Relaxed structures: Cu2Te2O5Cl2

The amount of S in Cu2Te2O5Cl2 was varied, by putting it in place of one Cl atom in cells of 44 and 22 atoms. In each cell the atoms and the lattice relaxed.

S substituting for Cl in Cu2Te2O5Cl2 (P-4), 12.5% S, spin-polarized, not the ground state, relaxed in r2SCAN:
44
Lattice="-7.7604 -0.0339 -6.3065 -0.0316 7.6462 -6.228 7.7012 -0.0378 -6.2355" pbc="T T T"
O -2.063 7.444 -15.996
O 0.157 5.522 -15.311
Te 2.463 6.465 -14.752
O 3.781 7.591 -13.877
Cl -2.188 4.515 -13.682
Cu 0.248 1.702 -13.479
Cu -0.435 5.881 -13.506
O 1.218 6.967 -13.403
O 0.604 1.227 -11.64
O -0.702 6.319 -11.622
O 7.052 6.325 -11.592
Cu -6.004 7.292 -11.566
Cu 1.655 7.259 -11.541
Cl -4.627 5.551 -11.392
Cl 3.072 5.55 -11.324
S -3.134 1.899 -11.204
O 0.013 3.8 -11.162
Te 1.114 2.463 -10.28
Te -1.152 5.064 -10.262
Te 6.589 5.056 -10.232
O 2.038 0.17 -9.752
O -2.077 7.419 -9.672
O -0.263 2.066 -9.057
O 0.199 5.509 -9.027
Te -2.564 1.236 -8.593
Te 5.152 1.08 -8.472
Te 2.492 6.544 -8.494
O -3.949 0.08 -7.823
Cl -5.667 3.06 -7.486
Cl 2.08 2.991 -7.381
Cl -2.141 4.563 -7.372
O -1.34 0.541 -7.206
Cu 0.263 1.686 -7.24
Cu -0.348 5.864 -7.213
O 1.257 7.016 -7.118
O 6.36 0.619 -7.029
O 0.524 1.222 -5.371
Cu -1.79 0.296 -5.316
Cu 5.94 0.267 -5.219
Cl -3.143 2.05 -5.094
O 0.023 3.805 -4.861
Te 1.111 2.411 -4.002
O 1.914 0.188 -3.495
O -0.266 2.061 -2.753

S substituting for Cl in Cu2Te2O5Cl2 (P-4), 12.5% S, spin-polarized, not the ground state, relaxed in PBEsol:
44
Lattice="-7.5888 -0.0493 -6.3129 -0.0097 7.4928 -6.2408 7.5277 -0.0073 -6.2379" pbc="T T T"
O -2.105 7.28 -16.037
O 0.184 5.436 -15.325
Te 2.465 6.302 -14.771
O 3.74 7.466 -13.849
Cl -2.197 4.434 -13.748
Cu 0.277 1.73 -13.488
Cu -0.43 5.761 -13.527
O 1.218 6.81 -13.402
O 0.676 1.196 -11.685
O -0.698 6.195 -11.657
O 6.792 6.239 -11.652
Cu -5.797 7.074 -11.585
Cu 1.671 7.097 -11.554
Cl -4.506 5.291 -11.308
Cl 3.043 5.375 -11.302
O 0.041 3.715 -11.215
S -3.09 2.025 -11.139
Te 1.16 2.41 -10.269
Te -1.157 4.938 -10.271
Te 6.384 5.003 -10.219
O 2.063 0.193 -9.784
O -2.029 7.257 -9.704
O -0.273 2.032 -9.061
O 0.236 5.352 -9.021
Te -2.552 1.256 -8.582
Te 5.033 1.156 -8.503
Te 2.462 6.343 -8.521
O -3.884 0.047 -7.756
Cl -5.447 2.994 -7.574
Cl 2.108 2.955 -7.461
Cl -2.164 4.429 -7.49
Cu 0.29 1.678 -7.254
O -1.302 0.56 -7.188
Cu -0.363 5.685 -7.223
O 1.244 6.772 -7.092
O 6.215 0.756 -6.995
O 0.563 1.211 -5.398
Cu -1.76 0.321 -5.314
Cu 5.734 0.348 -5.225
Cl -3.061 2.097 -5.051
O 0.014 3.752 -4.904
Te 1.142 2.396 -3.997
O 1.899 0.2 -3.502
O -0.281 2.069 -2.737

S substituting for Cl in Cu2Te2O5Cl2 (P-4), 25% S, spin-polarized, not the ground state, relaxed in r2SCAN:
22
Lattice="-0.086 -0.0836 -6.2097 -7.8077 0.0274 -0.1029 -0.0294 7.6624 0.0987" pbc="T T T"
O -7.287 1.206 -5.407
O -0.758 6.293 -5.256
Cu -6.176 7.255 -5.263
Cu -1.837 0.221 -5.201
Cl -4.727 5.567 -5.069
O -7.763 3.813 -4.955
S -3.138 1.903 -4.854
Te -6.688 2.425 -4.073
Te -1.151 4.974 -3.923
O -5.887 0.185 -3.559
O -2.032 7.478 -3.314
O -7.632 5.511 -2.803
O -0.28 2.102 -2.73
Te -2.601 1.274 -2.307
Te -5.293 6.562 -2.237
O -4.003 0.13 -1.561
Cl -5.701 3.038 -1.231
Cl -2.201 4.606 -1.061
Cu -7.552 1.76 -1.028
Cu -0.401 5.91 -0.917
O -6.562 7.023 -0.898
O -1.372 0.614 -0.807

S substituting for Cl in Cu2Te2O5Cl2 (P-4), 25% S, spin-polarized, not the ground state, relaxed in PBEsol:
22
Lattice="-0.0821 -0.0648 -6.2244 -7.5787 -0.0182 -0.1009 0.0158 7.468 0.0778" pbc="T T T"
O -6.974 1.138 -5.455
O -0.801 6.15 -5.331
Cu -5.889 6.985 -5.287
Cu -1.841 0.296 -5.213
O -7.51 3.686 -5.022
Cl -4.531 5.247 -5.02
S -3.049 2.056 -4.83
Te -6.401 2.343 -4.069
Te -1.162 4.845 -3.944
O -5.625 0.149 -3.579
O -2.054 7.286 -3.371
O -7.363 5.323 -2.822
O -0.278 2.078 -2.733
Te -2.563 1.305 -2.291
Te -5.051 6.282 -2.254
O -3.879 0.076 -1.459
Cl -5.422 2.951 -1.32
Cl -2.197 4.451 -1.172
Cu -7.272 1.715 -1.039
Cu -0.387 5.712 -0.941
O -6.323 6.716 -0.883
O -1.322 0.701 -0.778
